Mg3CdAs8 (C222)

This crystal was derived from CdAs2 (I4122) by replacing 75% of the Cd by Mg in an ordered pattern.

r2SCAN: meta-GGA DFT (VASP), gave the structure
HSE06: hybrid DFT (VASP), at the r2SCAN geometry
PBEsol: plane-wave DFT (VASP), relaxed for itself

Computing times, on virtual CPUs of a shared Intel Xeon server
Method | k-points | One run
r2SCAN (VASP) | 5×3×3 | not given
PBEsol (VASP) | 5×3×3 | not given
GLLB-SC (GPAW) | 5×3×3 | 81 s on 2 CPUs
B1WC (VASP) | 3×2×2 | not given
HSE06 (VASP) | 3×2×2 | not given
One run is the wall time to compute the 12-atom cell from scratch, at fixed geometry with those k-points, plus any analysis of its bands, orbitals and charges, which differs between methods.

The thermal expansion is from quasi-harmonic theory to first order, for the perfect crystal. Against 74 measured crystals, r2SCAN's mean coefficient was typically 10% off, and one time in ten 30% or more. PBEsol's was no worse, at 9% and 21%. The phonons were computed in supercells, with k-meshes of their own. The learned potential's expansion is only a rough guide: typically 10% off PBEsol's, and at times a third or more.

The crystal is orthorhombic (C222). Its primitive cell in fractional coordinates:
a, b, c = 4.627, 7.966, 7.966 Å; α, β, γ = 90.43°, 90°, 90°
As 0.1256 0.5607 0.7463
As 0.6249 0.0549 0.2514
As 0.8751 0.7514 0.5549
As 0.3744 0.2463 0.0607
As 0.6249 0.9451 0.7486
As 0.1256 0.4393 0.2537
As 0.3744 0.7537 0.9393
As 0.8751 0.2486 0.4451
Mg 0.9947 0 0
Mg 0.5053 0.5 0.5
Mg 0.25 0 0.5
Cd 0.75 0.5 0

Method | Band gap (eV) | Formation energy (eV/atom) | Volume per atom (Å³) | Mean linear thermal expansion coefficient at 300 K (10⁻⁶/K)
r2SCAN | 1.20 | −0.359 | 24.47 | 7.28
HSE06 | 1.55 | n/a | n/a | n/a
PBEsol | 0.78 | −0.235 | 23.95 | 6.22

In r2SCAN the gap is direct in this ordered cell; the valence edge is mainly As p; the conduction edge is mainly As s and As p.

At 0 K, r2SCAN finds no imaginary vibration at the zone centre.